Relaxed structures: MoReTe4

In MoReTe4 at 0.5 GPa, every Mo atom was replaced by V or W. Each began in the structure of MoReTe4, and the atoms and the lattice relaxed at 0.5 GPa within its symmetry.

VReTe4 (P-6m2), at 0.5 GPa, spin-polarized, relaxed in rVV10:
{"group": "P-6m2", "cell": {"a": 3.671, "c": 13.538}, "sites": [["Re", "1c", "1/3", "2/3", 0], ["Te", "2g", 0, 0, 0.1272], ["Te", "2h", "1/3", "2/3", 0.3719], ["V", "1b", 0, 0, 0.5]]}

WReTe4 (P-6m2), at 0.5 GPa, spin-polarized, relaxed in rVV10:
{"group": "P-6m2", "cell": {"a": 3.651, "c": 13.792}, "sites": [["Re", "1c", "1/3", "2/3", 0], ["Te", "2g", 0, 0, 0.1251], ["Te", "2h", "1/3", "2/3", 0.3689], ["W", "1b", 0, 0, 0.5]]}
